Orthorhombic AlPN2 from first principles

AlPN2 was built from AlBN2 (Amm2; itself made from BN by substitution) by replacing B by P.

How was it computed?
PBE+D3(BJ): plane-wave DFT (VASP), gave the structure

Computing times, on virtual CPUs of a shared server
Method | k-points | One run
PBE+D3(BJ) (VASP) | 12×12×6 | 4.7 min on 2 CPUs
r2SCAN+rVV10 (VASP) | 12×12×6 | 5.7 min on 8 CPUs
One run is the wall time to compute the 12-atom cell from scratch, at fixed geometry with those k-points, plus any analysis of its bands, orbitals and charges, which differs between methods.

The cell's proportions changed by 26% as it relaxed. A machine-learned potential finds that this structure, once disturbed, distorts and gains at least 484 meV per atom. The density of states is a broadened average over interpolated bands, and can be 20% or more from the value at the Fermi level itself. The orbitals' densities at the program's own Fermi level add up to more than the PBE+D3(BJ) density of states. Two such values in three are over 10% too low, and some by half. The formation energy's elemental references include orthorhombic P.

Where are the atoms?
The crystal is orthorhombic (Amm2). Its primitive cell in fractional coordinates:
a, b, c = 3.366, 7.431, 5.789 Å; α, β, γ = 90°, 90°, 103.09°
P 0.6002 0.2004 0.5
P 0.6402 0.2804 0
P 0.2569 0.5138 0.5
N 0.527 0.054 0
N 0.1364 0.2728 0.5
N 0.1758 0.3517 0
N 0.7887 0.5774 0.5
N 0.8576 0.7151 0
N 0.4821 0.9642 0.5
Al 0.9801 0.9602 0
Al 0.3031 0.6061 0
Al 0.9186 0.8372 0.5

What does the calculation predict?
Method | Formation energy (eV/atom) | Volume per atom (Å³) | Density of states within 0.4 eV of E_F (states/eV per atom)
PBE+D3(BJ) | −0.123 | 11.75 | 0.20

It has no band gap in PBE+D3(BJ), and the states at the Fermi level are mainly N p and P p. In GPAW, PBE+D3(BJ) gives a formation energy of −0.055 eV/atom.